Crystal record: CaPdAuGa2 (P4/nmm)

The starting structure is a calculated one from the Open Quantum Materials Database.

r2SCAN: meta-GGA DFT (our DFT code), gave the structure
HSE06: hybrid DFT (our DFT code), at the r2SCAN geometry
PBEsol: plane-wave DFT (our DFT code), relaxed for itself
PET-OMat-S: machine-learned potential, relaxed for itself

Computing times, on virtual CPUs of a shared AMD EPYC server
Method | k-points | One run
r2SCAN (our DFT code) | 7×7×3 | 55 s on 1 CPU
r2SCAN (VASP) | 7×7×3 | not given
PBEsol (our DFT code) | 7×7×3 | 29 s on 1 CPU
MS0 (VASP) | 7×7×3 | not given
r2SCAN+rVV10 (our DFT code) | 7×7×3 | 38 s on 1 CPU
HSE06 (our DFT code) | 7×7×3 | 60 s on 6 CPUs
HISS (our DFT code) | 7×7×3 | 65 s on 6 CPUs
PET-OMat-S | n/a | under 1 s on 1 CPU
One run is the wall time to compute the 10-atom cell from scratch, at fixed geometry with those k-points, plus any analysis of its bands, orbitals and charges, which differs between methods.

HSE06 tends to make a metal's bands too wide and its moments too large, so a GGA is often nearer to measurement. The density of states is a broadened average over interpolated bands, and can be 20% or more from the value at the Fermi level itself.

The crystal is tetragonal (P4/nmm). Its primitive cell in POSCAR format:
CaPdAuGa2
1.0
4.2205 0 0
0 4.2205 0
0 0 10.8809
Ca Ga Pd Au
2 4 2 2
Direct
0.5 0 0.2488
0 0.5 0.7512
0 0 0.5
0.5 0.5 0.5
0.5 0 0.8764
0 0.5 0.1236
0 0 0
0.5 0.5 0
0.5 0 0.6434
0 0.5 0.3566

At 0 K, PBEsol finds no imaginary vibration at the zone centre.

Property | Method and value
Formation energy (eV/atom) | r2SCAN gives −0.709, PBEsol gives −0.681, PET-OMat-S gives −0.661
Volume per atom (Å³) | r2SCAN gives 19.38, PBEsol gives 19.01, PET-OMat-S gives 20.05
Bulk modulus (GPa) | PBEsol gives 80, PET-OMat-S gives 72
Density of states at E_F (states/eV per atom) | r2SCAN gives 0.44, HSE06 gives 0.37, PBEsol gives 0.45
Highest phonon at Γ (cm⁻¹) | PBEsol gives 225, PET-OMat-S gives 212

It has no band gap in r2SCAN. It has none in HSE06 or HISS either.